Crystal record: LuCo3Ag2 (P6/mmm)

This crystal was modelled from CeCo3Ag2 (P6/mmm; itself made from CeCo3Cu2 by substitution) by replacing Ce by Lu.

Method
VASP relaxed the cell in PBEsol, with PBE PAW potentials (Co, Ag, Lu_3), a 500 eV cutoff, Gaussian smearing of 0.1 eV. A copy was also relaxed with the machine-learned potential PET-OMat-S.

Computing times, on virtual CPUs of a shared server
Method | k-points | One run
PBEsol (VASP) | 9×9×9 | 1.7 min on 16 CPUs
PET-OMat-S | n/a | under 1 s on 1 CPU
One run is the wall time to compute the 6-atom cell from scratch, at fixed geometry with those k-points, plus any analysis of its bands, orbitals and charges, which differs between methods.

A machine-learned potential finds that this structure, once disturbed, distorts and gains at least 22 meV per atom. The density of states is a broadened average over interpolated bands, and can be 20% or more from the value at the Fermi level itself. The spins were started parallel, and another order may lie lower.

Structure
data_LuCo3Ag2
_symmetry_space_group_name_H-M 'P6/mmm'
_symmetry_Int_Tables_number 191
_cell_length_a 4.926
_cell_length_b 4.926
_cell_length_c 4.341
_cell_angle_alpha 90
_cell_angle_beta 90
_cell_angle_gamma 120
loop_
_atom_site_label
_atom_site_fract_x
_atom_site_fract_y
_atom_site_fract_z
Co1 0 0.5 0.5
Ag1 0.3333 0.6667 0
Lu1 0 0 0

Stability
At 0 K, PET-OMat-S finds it unstable, with imaginary vibration at the zone centre (down to 49i cm⁻¹). In PBEsol it is unstable against its elements.

Properties
Property | PBEsol | PET-OMat-S
Formation energy (eV/atom) | 0.103 | 0.089
Spin moment per atom (μB) | 0.68 | n/a
Volume per atom (Å³) | 15.20 | 15.99
Bulk modulus (GPa) | n/a | 121
Density of states at E_F (states/eV per atom) | 0.87 | n/a

It has no band gap in PBEsol, and the states at the Fermi level are mainly Co d.